Relaxed structures: In3Ga2As3Sb2

In In3Ga2As3Sb2, every As atom was replaced by N or P. Each began in the structure of In3Ga2As3Sb2, and the atoms and the lattice relaxed within its symmetry.

In3Ga2N3Sb2 (Imm2), unstable to distortion according to a learned potential, relaxed in PBEsol (VASP):
{"group": "Imm2", "cell": {"a": 3.232, "b": 3.369, "c": 35.779}, "sites": [["Ga", "2b", 0, 0.5, 0.4969], ["Ga", "2b", 0, 0.5, 0.633], ["In", "2b", 0, 0.5, 0.065], ["In", "2b", 0, 0.5, 0.201], ["In", "2b", 0, 0.5, 0.8524], ["N", "2a", 0, 0, 0.0272], ["N", "2a", 0, 0, 0.1634], ["N", "2a", 0, 0, 0.6037], ["Sb", "2a", 0, 0, 0.4369], ["Sb", "2a", 0, 0, 0.7704]]}

In3Ga2P3Sb2 (Imm2), relaxed in PBEsol (VASP):
{"group": "Imm2", "cell": {"a": 4.204, "b": 4.233, "c": 29.786}, "sites": [["Ga", "2a", 0, 0, 0.4641], ["Ga", "2a", 0, 0, 0.6441], ["In", "2a", 0, 0, 0.0545], ["In", "2a", 0, 0, 0.2338], ["In", "2a", 0, 0, 0.8526], ["P", "2b", 0, 0.5, 0.0059], ["P", "2b", 0, 0.5, 0.1854], ["P", "2b", 0, 0.5, 0.6034], ["Sb", "2b", 0, 0.5, 0.4124], ["Sb", "2b", 0, 0.5, 0.7937]]}

In3Ga2P3Sb2 (Imm2), held on the lattice of In3Ga2As3Sb2, relaxed in r2SCAN (VASP):
{"group": "Imm2", "cell": {"a": 4.323, "b": 4.339, "c": 30.555}, "sites": [["Ga", "2b", 0, 0.5, 0.4636], ["Ga", "2b", 0, 0.5, 0.6443], ["In", "2b", 0, 0.5, 0.0545], ["In", "2b", 0, 0.5, 0.2344], ["In", "2b", 0, 0.5, 0.8526], ["P", "2a", 0, 0, 0.0059], ["P", "2a", 0, 0, 0.1859], ["P", "2a", 0, 0, 0.6031], ["Sb", "2a", 0, 0, 0.4121], ["Sb", "2a", 0, 0, 0.7938]]}

In3Ga2P3Sb2 (Imm2), held on the lattice of In3Ga2As3Sb2, relaxed in PBEsol (VASP):
{"group": "Imm2", "cell": {"a": 4.313, "b": 4.33, "c": 30.366}, "sites": [["Ga", "2a", 0, 0, 0.4639], ["Ga", "2a", 0, 0, 0.6442], ["In", "2a", 0, 0, 0.0545], ["In", "2a", 0, 0, 0.2342], ["In", "2a", 0, 0, 0.8525], ["P", "2b", 0, 0.5, 0.0059], ["P", "2b", 0, 0.5, 0.1857], ["P", "2b", 0, 0.5, 0.6031], ["Sb", "2b", 0, 0.5, 0.4121], ["Sb", "2b", 0, 0.5, 0.7938]]}
